Relaxed structures: V2O5

One point defect at a time was put into V2O5: O vacancy (site 3 of 5); O vacancy (site 4 of 5); O vacancy (site 5 of 5). The perfect cell has 28 atoms. Its lattice was held, and the atoms relaxed.

V2O5 (Cc), relaxed in r2SCAN:
{"group": "Cc", "cell": {"a": 7.334, "b": 7.412, "c": 8.891, "beta": 92.29}, "sites": [["O", "4a", 0.1079, 0.1048, 0.6773], ["O", "4a", 0.1681, 0.1531, 0.96], ["O", "4a", 0.3483, 0.34, 0.6202], ["O", "4a", 0.4057, 0.3908, 0.9056], ["O", "4a", 0.4559, 0.0532, 0.7915], ["V", "4a", 0.0071, 0.0243, 0.0399], ["V", "4a", 0.3053, 0.203, 0.7897]]}

V2O5 (Cc), relaxed in r2SCAN+rVV10:
{"group": "Cc", "cell": {"a": 7.216, "b": 7.309, "c": 8.82, "beta": 94.28}, "sites": [["O", "4a", 0.0982, 0.1015, 0.6822], ["O", "4a", 0.1772, 0.1561, 0.9664], ["O", "4a", 0.3464, 0.325, 0.6114], ["O", "4a", 0.4038, 0.4004, 0.8969], ["O", "4a", 0.4604, 0.0487, 0.799], ["V", "4a", 0.006, 0.0327, 0.0382], ["V", "4a", 0.3063, 0.2003, 0.79]]}

A neutral O vacancy (site 3 of 5) in V2O5 (Cc), 28-atom cell, spin-polarized, relaxed in r2SCAN:
27
Lattice="7.1759 0 1.5161 0 -7.4118 0 -1.4039 3.7059 -9.3766" pbc="T T T"
V 2.078 0.091 -8.497
O 0.76 1.05 -7.823
V 5.832 -3.468 -7.255
O 2.859 -0.686 -7.235
O 5.162 -2.032 -6.742
V 0.177 2.044 -6.42
O 1.342 -4.33 -6.255
O 5.79 2.78 -5.808
V 3.802 -1.25 -5.594
O 0.309 0.734 -5.22
O 4.47 0.071 -5.042
O 2.054 -1.304 -4.753
O 4.247 -2.745 -4.425
V 4.701 -4.33 -4.071
V 0.897 -0.37 -4
O 6.169 -4.466 -3.346
O -0.43 -1.329 -3.317
O 3.541 -5.093 -3.087
O 1.603 0.508 -2.767
V 2.86 -6.134 -1.543
O 4.052 0.291 -1.288
O 0.115 -2.753 -1.08
O 2.972 -4.678 -0.315
V 6.198 -1.791 -0.167
O 1.522 -6.896 -0.101
O 4.623 -2.569 0.02
O 6.144 -0.365 0.885

A neutral O vacancy (site 3 of 5) in V2O5 (Cc), 28-atom cell, spin-polarized, relaxed in PBEsol:
27
Lattice="7.2306 0 1.6035 0 -7.485 0 -1.5004 3.7425 -9.5108" pbc="T T T"
V 2.013 0.066 -8.552
O 0.739 1.037 -7.845
V 5.795 -3.545 -7.294
O 2.77 -0.754 -7.286
O 5 -2.149 -6.823
V 0.12 2.098 -6.47
O 1.285 -4.335 -6.362
O 5.789 2.813 -5.814
V 3.705 -1.336 -5.674
O 4.45 -0.041 -5.166
O 0.304 0.817 -5.213
O 2.028 -1.246 -4.775
O 4.179 -2.78 -4.496
V 4.695 -4.348 -4.091
V 0.88 -0.286 -4.003
O 6.175 -4.453 -3.373
O -0.439 -1.247 -3.311
O 3.554 -5.128 -3.066
O 1.62 0.587 -2.767
V 2.828 -6.102 -1.537
O 4.001 0.38 -1.258
O 0.151 -2.889 -1.229
O 2.981 -4.711 -0.287
O 1.493 -6.896 -0.13
V 6.27 -1.881 -0.118
O 4.689 -2.652 0.123
O 6.252 -0.523 1.012

A neutral O vacancy (site 3 of 5) in V2O5 (Cc), 28-atom cell, spin-polarized, relaxed in r2SCAN+rVV10:
27
Lattice="7.0852 0 1.367 0 -7.3091 0 -1.2296 3.6545 -9.1949" pbc="T T T"
V 2.222 0.121 -8.386
O 0.87 1.057 -7.791
V 5.91 -3.335 -7.251
O 2.98 -0.627 -7.086
O 5.315 -1.893 -6.648
V 0.255 1.976 -6.345
O 1.415 -4.301 -6.102
O 5.811 2.739 -5.89
V 3.931 -1.179 -5.481
O 0.411 0.566 -5.261
O 4.527 0.184 -4.904
O 2.195 -1.37 -4.635
O 4.373 -2.757 -4.406
V 4.672 -4.392 -4.132
V 0.953 -0.467 -3.981
O 6.132 -4.643 -3.41
O -0.402 -1.41 -3.327
O 3.476 -5.019 -3.103
O 1.546 0.488 -2.744
V 2.846 -6.085 -1.574
O 4.031 0.21 -1.382
O 0.148 -2.531 -0.941
O 3.002 -4.623 -0.38
V 6.126 -1.658 -0.282
O 1.543 -6.772 -0.097
O 4.584 -2.471 -0.035
O 6.04 -0.147 0.653

A neutral O vacancy (site 4 of 5) in V2O5 (Cc), 28-atom cell, spin-polarized, relaxed in r2SCAN:
27
Lattice="7.1759 0 1.5161 0 -7.4118 0 -1.4039 3.7059 -9.3766" pbc="T T T"
V 2.158 -0.053 -7.982
O -0.899 2.993 -8.025
V 5.635 -3.51 -7.734
O 0.946 1.064 -7.673
O 4.409 -2.37 -7.092
V 0.051 2.277 -6.476
O 1.125 -4.043 -6.125
O 2.329 -0.637 -6.027
V 3.917 -1.455 -5.681
O 5.019 -0.368 -5.359
O 0.249 0.917 -5.138
O 3.698 -2.499 -4.293
V 1.207 -0.186 -4.32
O 5.608 -4.571 -4.01
O 0.253 -1.324 -3.527
V 4.494 -3.661 -3.19
O 2.113 0.579 -3.147
O 3.334 -4.633 -2.416
O 5.246 -2.819 -1.936
O 0.289 -3.354 -1.719
V 2.748 -6.005 -1.369
O 3.83 0.309 -1.09
O 1.098 -6.381 -0.681
V 6.363 -2.305 -0.581
O 3.057 -4.913 0.276
O 6.352 -0.801 0.456
O 4.931 -3.035 0.767

A neutral O vacancy (site 4 of 5) in V2O5 (Cc), 28-atom cell, spin-polarized, relaxed in PBEsol:
27
Lattice="7.2306 0 1.6035 0 -7.485 0 -1.5004 3.7425 -9.5108" pbc="T T T"
V 2.097 -0.07 -8.071
O -0.943 2.975 -8.109
V 5.622 -3.602 -7.735
O 0.877 1.043 -7.705
O 4.373 -2.498 -7.09
V 0.004 2.277 -6.565
O 1.093 -4.116 -6.27
O 2.279 -0.661 -6.077
V 3.836 -1.535 -5.719
O 4.95 -0.453 -5.413
O 0.253 0.984 -5.211
O 3.676 -2.575 -4.309
V 1.181 -0.126 -4.34
O 5.671 -4.569 -3.993
O 0.189 -1.249 -3.546
V 4.52 -3.675 -3.183
O 2.058 0.65 -3.149
O 3.395 -4.68 -2.39
O 0.209 -3.363 -1.867
O 5.247 -2.773 -1.941
V 2.733 -6.019 -1.343
O 3.803 0.347 -1.088
O 1.104 -6.465 -0.627
V 6.363 -2.268 -0.584
O 3.063 -4.947 0.3
O 6.447 -0.866 0.577
O 4.925 -3.053 0.763

A neutral O vacancy (site 5 of 5) in V2O5 (Cc), 28-atom cell, spin-polarized, relaxed in r2SCAN:
27
Lattice="7.1759 0 1.5161 0 -7.4118 0 -1.4039 3.7059 -9.3766" pbc="T T T"
V 2.076 0.05 -8.274
O -1.122 2.551 -7.753
O 0.703 0.786 -7.659
V 5.795 -3.658 -7.453
O 2.892 -0.802 -7.034
O 4.921 -2.355 -6.766
O 1.367 -4.173 -6.738
V 0.172 2.251 -6.499
V 3.719 -1.583 -5.55
O 0.639 1.072 -5.134
O 4.62 -0.494 -4.876
O 2.063 -1.253 -4.591
O 3.847 -3.12 -4.521
V 1.023 -0.081 -3.959
O 6.325 -4.235 -3.748
O -0.392 -0.778 -3.349
V 4.761 -3.778 -3.207
O 1.846 0.814 -2.68
O 4.001 -5.134 -2.543
O 4.935 -2.564 -2.032
V 2.884 -6.125 -1.324
O 4.119 -0.019 -1.016
V 5.271 -1.234 -0.766
O 1.533 -6.881 -0.154
O 3.001 -4.759 -0.191
O 4.474 -2.454 0.462
O 6.29 -0.649 0.662

A neutral O vacancy (site 5 of 5) in V2O5 (Cc), 28-atom cell, spin-polarized, relaxed in PBEsol:
27
Lattice="7.2306 0 1.6035 0 -7.485 0 -1.5004 3.7425 -9.5108" pbc="T T T"
V 2.037 0.015 -8.352
O -1.107 2.547 -7.969
O 0.666 0.72 -7.633
V 5.714 -3.764 -7.53
O 2.975 -0.733 -7.138
O 1.271 -4.233 -6.808
O 4.77 -2.554 -6.783
V 0.118 2.204 -6.603
V 3.658 -1.581 -5.601
O 0.642 1.214 -5.108
O 4.635 -0.517 -4.988
O 2.009 -1.173 -4.737
O 3.784 -3.039 -4.4
V 1.037 0.01 -3.983
O 6.149 -4.392 -3.851
O -0.411 -0.628 -3.348
V 4.724 -3.77 -3.172
O 1.977 0.762 -2.714
O 3.892 -5.044 -2.396
O 5.136 -2.525 -2.02
V 2.929 -6.229 -1.272
O 4.131 -0.003 -0.992
V 5.332 -1.259 -0.74
O 1.431 -6.896 -0.259
O 3.061 -4.954 -0.001
O 4.389 -2.48 0.382
O 6.268 -0.782 0.718

A neutral O vacancy (site 5 of 5) in V2O5 (Cc), 28-atom cell, spin-polarized, relaxed in r2SCAN+rVV10:
27
Lattice="7.0852 0 1.367 0 -7.3091 0 -1.2296 3.6545 -9.1949" pbc="T T T"
V 2.23 0.105 -8.192
O 0.838 0.922 -7.76
V 5.883 -3.454 -7.42
O 2.839 -0.767 -6.851
O 5.038 -2.122 -6.747
O 1.504 -4.108 -6.529
V 0.287 2.218 -6.395
O 6.047 2.627 -6.213
V 3.81 -1.527 -5.465
O 0.683 0.846 -5.219
O 4.678 -0.44 -4.741
O 3.972 -3.14 -4.604
O 2.187 -1.305 -4.375
V 1.034 -0.176 -3.917
O 6.399 -4.263 -3.687
O -0.373 -0.936 -3.352
V 4.792 -3.835 -3.245
O 3.986 -5.213 -2.695
O 1.673 0.871 -2.65
O 4.83 -2.677 -2.017
V 2.85 -6.042 -1.39
O 4.014 -0.119 -1.145
V 5.231 -1.253 -0.857
O 3.097 -4.623 -0.343
O 1.578 -6.687 -0.094
O 4.607 -2.411 0.497
O 6.238 -0.423 0.463
